Computed properties of HfTe2Se (Pm)

HfTe2Se was modelled from HfTe3 (P21/m) by replacing 33.3% of the Te by Se in an ordered pattern.

How was it computed?
Structure relaxed by rVV10 in our DFT code. Relaxed separately: r2SCAN+D3(BJ) (our DFT code) and the hybrid HSE06+D3(BJ) (our DFT code).

Computing times, on virtual CPUs of a shared AMD EPYC server
Method | k-points | One run
rVV10 (our DFT code) | 9×6×4 | 2.9 min on 1 CPU
r2SCAN+D3(BJ) (our DFT code) | 9×6×4 | 1.9 min on 1 CPU
HSEsol (VASP) | 5×4×2 | not given
HSE06+D3(BJ) (our DFT code) | 7×5×3 | 84 s on 4 CPUs
One run is the wall time to compute the 8-atom cell from scratch, at fixed geometry with those k-points, plus any analysis of its bands, orbitals and charges, which differs between methods.

HSE06+D3(BJ) (our DFT code): In tests on layered crystals, this functional made a layer's own lattice about 1% too small, and put the layers about 3% too close. HSE06+D3(BJ) tends to make a metal's bands too wide and its moments too large, so a GGA is often nearer to measurement. The density of states is a broadened average over interpolated bands, and can be 20% or more from the value at the Fermi level itself. The geometry comes from the rVV10 functional, which tends to make lattice constants too large, by up to about 3%.

Where are the atoms?
data_HfTe2Se
_symmetry_space_group_name_H-M 'Pm'
_symmetry_Int_Tables_number 6
_cell_length_a 5.91
_cell_length_b 3.855
_cell_length_c 10.133
_cell_angle_alpha 90
_cell_angle_beta 97.63
_cell_angle_gamma 90
loop_
_atom_site_label
_atom_site_fract_x
_atom_site_fract_y
_atom_site_fract_z
Te1 0.9543 0.5 0.1594
Te2 0.0632 0 0.8267
Se1 0.4032 0.5 0.1879
Te3 0.5693 0 0.8359
Se2 0.2677 0.5 0.5425
Te4 0.7447 0 0.4408
Hf1 0.7715 0.5 0.6619
Hf2 0.2261 0 0.3448

What does the calculation predict?
Property | rVV10 | r2SCAN+D3(BJ) | HSE06+D3(BJ)
Formation energy (eV/atom) | −0.675 | −0.864 | −0.900
Volume per atom (Å³) | 28.60 | 27.53 | 25.72
Bulk modulus (GPa) | 34 | 33 | n/a
Density of states within 0.4 eV of E_F (states/eV per atom) | 0.29 | 0.22 | n/a
Shear modulus (GPa) | 16 | 19 | n/a

It has no band gap in rVV10, and the states at the Fermi level are mainly Te p and Hf d.

What is known of its stability?
At 0 K, rVV10 finds no imaginary vibration at the zone centre. Its rVV10 energy of mixing from HfTe3 and HfSe3 in the P-1 structure is +15 meV/atom.